Relaxed structures: SrCl2

In SrCl2, a fraction x of the Cl atoms was replaced by Br. Every composition used one cell of 6 atoms with 4 of these sites, and the atoms and the lattice relaxed.

Sr2BrCl3 (P-4m2), relaxed in PBEsol (VASP):
{"group": "P-4m2", "cell": {"a": 4.964, "c": 7.022}, "sites": [["Br", "1d", 0, 0, 0.5], ["Cl", "1a", 0, 0, 0], ["Cl", "1b", 0.5, 0.5, 0], ["Cl", "1c", 0.5, 0.5, 0.5], ["Sr", "2g", 0, 0.5, 0.2423]]}

Sr2BrCl3 (P-4m2), relaxed in LDA (GPAW):
{"group": "P-4m2", "cell": {"a": 4.88, "c": 6.903}, "sites": [["Br", "1d", 0, 0, 0.5], ["Cl", "1a", 0, 0, 0], ["Cl", "1b", 0.5, 0.5, 0], ["Cl", "1c", 0.5, 0.5, 0.5], ["Sr", "2g", 0, 0.5, 0.2421]]}

SrBrCl (F-43m), relaxed in LDA (GPAW):
{"group": "F-43m", "cell": {"a": 7.005}, "sites": [["Br", "4d", 0.25, 0.25, 0.75], ["Cl", "4c", 0.25, 0.25, 0.25], ["Sr", "4a", 0, 0, 0]]}

Sr2Br3Cl (P-4m2), relaxed in PBEsol (VASP):
{"group": "P-4m2", "cell": {"a": 5.104, "c": 7.22}, "sites": [["Br", "1a", 0, 0, 0], ["Br", "1b", 0.5, 0.5, 0], ["Br", "1d", 0, 0, 0.5], ["Cl", "1c", 0.5, 0.5, 0.5], ["Sr", "2g", 0, 0.5, 0.2564]]}

Sr2Br3Cl (P-4m2), relaxed in LDA (GPAW):
{"group": "P-4m2", "cell": {"a": 5.022, "c": 7.104}, "sites": [["Br", "1a", 0, 0, 0], ["Br", "1b", 0.5, 0.5, 0], ["Br", "1d", 0, 0, 0.5], ["Cl", "1c", 0.5, 0.5, 0.5], ["Sr", "2g", 0, 0.5, 0.2565]]}
